Relaxed structures: Zr2Sn3S10

One point defect at a time was put into Zr2Sn3S10: Sn vacancy (site 1 of 2); Sn vacancy (site 2 of 2); S-on-Sn antisite (site 2 of 2). The perfect cell has 45 atoms. Its lattice was held, and the atoms relaxed.

Zr2Sn3S10 (P-3m1), relaxed in r2SCAN+D3(BJ):
{"group": "P-3m1", "cell": {"a": 3.664, "c": 29.513}, "sites": [["S", "2d", "1/3", "2/3", 0.1518], ["S", "2d", "1/3", "2/3", 0.3519], ["S", "2d", "1/3", "2/3", 0.5502], ["S", "2d", "1/3", "2/3", 0.7492], ["S", "2d", "1/3", "2/3", 0.9505], ["Sn", "1a", 0, 0, 0], ["Sn", "2c", 0, 0, 0.2013], ["Zr", "2c", 0, 0, 0.4008]]}

Zr2Sn3S10 (P-3m1), relaxed in rVV10:
{"group": "P-3m1", "cell": {"a": 3.725, "c": 29.199}, "sites": [["S", "2d", "1/3", "2/3", 0.0512], ["S", "2d", "1/3", "2/3", 0.2518], ["S", "2d", "1/3", "2/3", 0.4501], ["S", "2d", "1/3", "2/3", 0.6491], ["S", "2d", "1/3", "2/3", 0.8506], ["Sn", "1a", 0, 0, 0], ["Sn", "2c", 0, 0, 0.2006], ["Zr", "2c", 0, 0, 0.4005]]}

Zr2Sn3S10 (P-3m1), relaxed in r2SCAN+D3(BJ)-ATM:
{"group": "P-3m1", "cell": {"a": 3.668, "c": 29.74}, "sites": [["S", "2d", "1/3", "2/3", 0.1522], ["S", "2d", "1/3", "2/3", 0.3523], ["S", "2d", "1/3", "2/3", 0.5506], ["S", "2d", "1/3", "2/3", 0.7496], ["S", "2d", "1/3", "2/3", 0.9509], ["Sn", "1a", 0, 0, 0], ["Sn", "2c", 0, 0, 0.2013], ["Zr", "2c", 0, 0, 0.4009]]}

A neutral Sn vacancy (site 1 of 2) in Zr2Sn3S10 (P-3m1), 45-atom cell, relaxed in r2SCAN+D3(BJ):
44
Lattice="0 6.3464 0 -5.4961 -3.1732 0 0 0 29.5128" pbc="T T T"
Sn -3.932 -1.763 0.667
S -0.635 0.43 0.967
S -4.184 0.632 0.966
S -2.051 3.496 1.652
S -3.883 -1.799 4.383
S -2.03 1.341 4.391
S -0.179 4.546 4.391
Sn -2.023 3.473 5.823
Sn -3.861 0.312 5.868
Sn -0.204 0.3 5.868
S -2.033 -0.775 7.314
S -3.844 2.433 7.315
S -0.201 2.422 7.314
S -3.732 -1.885 10.352
S -1.899 1.287 10.351
S -0.066 4.461 10.351
Zr -3.73 0.229 11.798
Zr -0.066 0.229 11.798
Zr -1.898 3.402 11.796
S -1.897 -0.83 13.243
S -3.728 2.344 13.243
S -0.065 2.344 13.242
S -3.61 -1.954 16.251
S -5.442 1.22 16.251
S -1.778 1.219 16.251
Zr -5.441 -3.012 17.697
Zr -3.609 0.161 17.697
Zr -1.777 3.335 17.696
S -5.44 -0.897 19.142
S -1.776 -0.897 19.143
S -3.608 2.276 19.143
S -5.31 1.148 22.174
S -1.648 1.144 22.174
S -3.488 4.325 22.191
Sn -3.478 0.093 23.647
Sn -5.315 3.258 23.647
Sn -1.642 3.259 23.632
S -5.323 -0.962 25.112
S -3.469 2.188 25.104
S -1.628 5.376 25.104
S -3.371 4.256 27.839
S -1.23 0.771 28.521
S -4.78 0.972 28.52
Sn -1.485 3.167 28.827

A neutral Sn vacancy (site 1 of 2) in Zr2Sn3S10 (P-3m1), 45-atom cell, relaxed in r2SCAN+D3(BJ)-ATM:
44
Lattice="0 6.3526 0 -5.5015 -3.1763 0 0 0 29.7401" pbc="T T T"
Sn -3.93 -1.77 0.664
S -0.626 0.425 0.971
S -4.182 0.623 0.969
S -2.052 3.497 1.662
S -3.883 -1.801 4.435
S -2.03 1.345 4.443
S -0.179 4.55 4.443
Sn -3.863 0.312 5.918
Sn -0.202 0.301 5.918
Sn -2.023 3.478 5.877
S -2.033 -0.773 7.366
S -3.848 2.436 7.366
S -0.2 2.425 7.365
S -3.738 -1.884 10.447
S -1.903 1.292 10.446
S -0.069 4.469 10.446
Zr -3.736 0.233 11.893
Zr -0.068 0.233 11.893
Zr -1.902 3.409 11.891
S -1.901 -0.827 13.337
S -3.735 2.35 13.337
S -0.068 2.35 13.337
S -3.617 -1.953 16.382
S -5.451 1.223 16.382
S -1.784 1.223 16.382
Zr -5.45 -3.012 17.827
Zr -3.617 0.164 17.827
Zr -1.783 3.34 17.827
S -5.449 -0.895 19.272
S -1.782 -0.896 19.272
S -3.615 2.281 19.272
S -5.315 1.147 22.349
S -1.65 1.144 22.349
S -3.491 4.327 22.365
Sn -3.481 0.092 23.821
Sn -5.32 3.26 23.821
Sn -1.644 3.26 23.807
S -5.327 -0.966 25.285
S -3.474 2.19 25.277
S -1.632 5.38 25.277
S -3.362 4.251 28.064
S -1.226 0.769 28.754
S -4.783 0.965 28.752
Sn -1.482 3.163 29.065

A neutral Sn vacancy (site 2 of 2) in Zr2Sn3S10 (P-3m1), 45-atom cell, relaxed in r2SCAN+D3(BJ):
44
Lattice="0 6.3464 0 -5.4961 -3.1732 0 0 0 29.5128" pbc="T T T"
Sn -5.348 -2.856 0.07
Sn -3.509 0.306 0.116
Sn -1.67 3.491 0.07
S -5.361 -0.754 1.548
S -1.657 -0.755 1.547
S -3.509 2.454 1.557
S -3.493 0.302 4.271
S -5.441 -2.459 4.955
S -1.542 3.893 4.959
Sn -3.489 2.476 5.254
Sn -3.502 -0.352 6.608
S -5.447 -1.774 6.914
S -1.553 4.578 6.919
S -3.5 1.824 7.594
S -5.332 0.996 10.332
S -1.669 0.996 10.333
S -3.501 4.185 10.316
Zr -3.501 -0.057 11.793
Zr -5.334 3.114 11.764
Zr -1.667 3.114 11.764
S -5.336 -1.117 13.219
S -3.501 2.069 13.218
S -1.665 5.229 13.218
S -5.335 1.102 16.214
S -1.671 1.102 16.214
S -3.503 4.275 16.214
Zr -3.503 0.045 17.659
Zr -5.335 3.218 17.659
Zr -1.671 3.218 17.659
S -5.335 -1.011 19.105
S -3.503 2.162 19.105
S -1.671 5.335 19.105
S -3.51 -1.94 22.133
S -5.341 1.231 22.133
S -1.678 1.231 22.133
Sn -5.342 -2.995 23.594
Sn -3.51 0.178 23.595
Sn -1.678 3.351 23.594
S -5.343 -0.876 25.057
S -1.677 -0.876 25.057
S -3.51 2.299 25.056
S -3.509 -1.797 28.137
S -5.319 1.364 28.136
S -1.698 1.364 28.136

A neutral Sn vacancy (site 2 of 2) in Zr2Sn3S10 (P-3m1), 45-atom cell, relaxed in rVV10:
44
Lattice="0 6.4515 0 -5.5871 -3.2257 0 0 0 29.1988" pbc="T T T"
Sn -5.439 -2.899 0.056
Sn -3.566 0.31 0.111
Sn -1.692 3.553 0.057
S -5.454 -0.768 1.577
S -1.677 -0.767 1.576
S -3.566 2.504 1.589
S -3.565 0.254 4.188
S -1.569 3.989 4.841
S -5.565 -2.44 4.864
Sn -3.575 2.519 5.07
Sn -3.537 -0.329 6.594
S -1.554 4.622 6.832
S -5.535 -1.808 6.855
S -3.547 1.934 7.49
S -5.414 1.014 10.173
S -1.695 1.014 10.174
S -3.554 4.261 10.157
Zr -5.419 3.166 11.609
Zr -1.69 3.166 11.609
Zr -3.555 -0.056 11.652
S -5.422 -1.135 13.071
S -3.555 2.109 13.07
S -1.688 5.316 13.071
S -5.43 1.087 16.037
S -1.706 1.087 16.037
S -3.568 4.312 16.037
Zr -3.568 0.012 17.489
Zr -5.43 3.238 17.489
Zr -1.706 3.238 17.489
S -5.43 -1.061 18.94
S -3.568 2.165 18.94
S -1.706 5.39 18.94
S -3.564 -1.956 21.89
S -5.426 1.266 21.89
S -1.703 1.266 21.89
Sn -5.427 -3.027 23.384
Sn -3.564 0.198 23.388
Sn -1.702 3.424 23.384
S -5.429 -0.872 24.884
S -1.7 -0.872 24.884
S -3.564 2.357 24.882
S -3.565 -1.824 27.782
S -5.4 1.387 27.779
S -1.731 1.388 27.779

A neutral Sn vacancy (site 2 of 2) in Zr2Sn3S10 (P-3m1), 45-atom cell, relaxed in r2SCAN+D3(BJ)-ATM:
44
Lattice="0 6.3526 0 -5.5015 -3.1763 0 0 0 29.7401" pbc="T T T"
Sn -5.352 -2.864 0.073
Sn -3.512 0.302 0.115
Sn -1.671 3.489 0.073
S -5.363 -0.759 1.548
S -1.659 -0.76 1.548
S -3.511 2.449 1.557
S -3.501 0.308 4.311
S -5.449 -2.461 5.003
S -1.551 3.893 5.003
Sn -3.5 2.477 5.306
Sn -3.502 -0.352 6.647
S -5.447 -1.771 6.961
S -1.556 4.583 6.961
S -3.501 1.82 7.645
S -5.337 0.998 10.426
S -1.671 0.998 10.426
S -3.504 4.19 10.41
Zr -3.504 -0.056 11.886
Zr -5.339 3.118 11.858
Zr -1.669 3.118 11.858
S -5.341 -1.117 13.311
S -3.504 2.072 13.311
S -1.667 5.235 13.311
S -5.34 1.111 16.35
S -1.672 1.111 16.35
S -3.506 4.287 16.35
Zr -3.506 0.053 17.795
Zr -5.34 3.229 17.794
Zr -1.672 3.229 17.795
S -5.34 -1.005 19.24
S -3.506 2.171 19.24
S -1.672 5.348 19.24
S -3.512 -1.945 22.312
S -5.346 1.23 22.312
S -1.679 1.23 22.312
Sn -5.346 -3.002 23.773
Sn -3.512 0.175 23.774
Sn -1.678 3.351 23.773
S -5.347 -0.881 25.235
S -1.678 -0.881 25.235
S -3.512 2.297 25.234
S -3.512 -1.803 28.367
S -5.325 1.361 28.366
S -1.698 1.361 28.366

A neutral S-on-Sn antisite (site 2 of 2) in Zr2Sn3S10 (P-3m1), 45-atom cell, relaxed in r2SCAN+D3(BJ):
{"group": "P31m", "cell": {"a": 6.346, "c": 29.513}, "sites": [["S", "1a", 0, 0, 0.2013], ["S", "3c", 0, 0.3203, 0.2494], ["S", "3c", 0, 0.3328, 0.4487], ["S", "3c", 0, 0.3333, 0.6476], ["S", "3c", 0, 0.3334, 0.8485], ["S", "3c", 0, 0.3345, 0.0508], ["S", "3c", 0, 0.666, 0.3507], ["S", "3c", 0, 0.6667, 0.5497], ["S", "3c", 0, 0.6667, 0.7495], ["S", "3c", 0, 0.6674, 0.9518], ["S", "3c", 0, 0.6802, 0.1533], ["Sn", "1a", 0, 0, 0.0016], ["Sn", "1a", 0, 0, 0.799], ["Sn", "2b", "1/3", "2/3", 0.0011], ["Sn", "2b", "1/3", "2/3", 0.2014], ["Sn", "2b", "1/3", "2/3", 0.7989], ["Zr", "1a", 0, 0, 0.3995], ["Zr", "1a", 0, 0, 0.5987], ["Zr", "2b", "1/3", "2/3", 0.3998], ["Zr", "2b", "1/3", "2/3", 0.5987]]}

A neutral S-on-Sn antisite (site 2 of 2) in Zr2Sn3S10 (P-3m1), 45-atom cell, relaxed in rVV10:
{"group": "P31m", "cell": {"a": 6.451, "c": 29.199}, "sites": [["S", "1a", 0, 0, 0.2004], ["S", "3c", 0, 0.3212, 0.2504], ["S", "3c", 0, 0.3329, 0.449], ["S", "3c", 0, "1/3", 0.6487], ["S", "3c", 0, 0.3335, 0.8509], ["S", "3c", 0, 0.3352, 0.0527], ["S", "3c", 0, 0.666, 0.3497], ["S", "3c", 0, 0.6667, 0.5494], ["S", "3c", 0, 0.6667, 0.7485], ["S", "3c", 0, 0.6679, 0.9502], ["S", "3c", 0, 0.6802, 0.1506], ["Sn", "1a", 0, 0, 0.0019], ["Sn", "1a", 0, 0, 0.7997], ["Sn", "2b", "1/3", "2/3", 0.0012], ["Sn", "2b", "1/3", "2/3", 0.2006], ["Sn", "2b", "1/3", "2/3", 0.7997], ["Zr", "1a", 0, 0, 0.3992], ["Zr", "1a", 0, 0, 0.599], ["Zr", "2b", "1/3", "2/3", 0.3994], ["Zr", "2b", "1/3", "2/3", 0.599]]}

A neutral S-on-Sn antisite (site 2 of 2) in Zr2Sn3S10 (P-3m1), 45-atom cell, relaxed in r2SCAN+D3(BJ)-ATM:
{"group": "P31m", "cell": {"a": 6.353, "c": 29.74}, "sites": [["S", "1a", 0, 0, 0.2015], ["S", "3c", 0, 0.3203, 0.2492], ["S", "3c", 0, 0.3329, 0.4484], ["S", "3c", 0, 0.3333, 0.6471], ["S", "3c", 0, 0.3334, 0.8479], ["S", "3c", 0, 0.3343, 0.0504], ["S", "3c", 0, 0.6661, 0.3512], ["S", "3c", 0, 0.6667, 0.55], ["S", "3c", 0, 0.6667, 0.7497], ["S", "3c", 0, 0.6673, 0.9522], ["S", "3c", 0, 0.68, 0.1538], ["Sn", "1a", 0, 0, 0.0016], ["Sn", "1a", 0, 0, 0.7988], ["Sn", "2b", "1/3", "2/3", 0.0012], ["Sn", "2b", "1/3", "2/3", 0.2015], ["Sn", "2b", "1/3", "2/3", 0.7988], ["Zr", "1a", 0, 0, 0.3996], ["Zr", "1a", 0, 0, 0.5985], ["Zr", "2b", "1/3", "2/3", 0.3999], ["Zr", "2b", "1/3", "2/3", 0.5985]]}
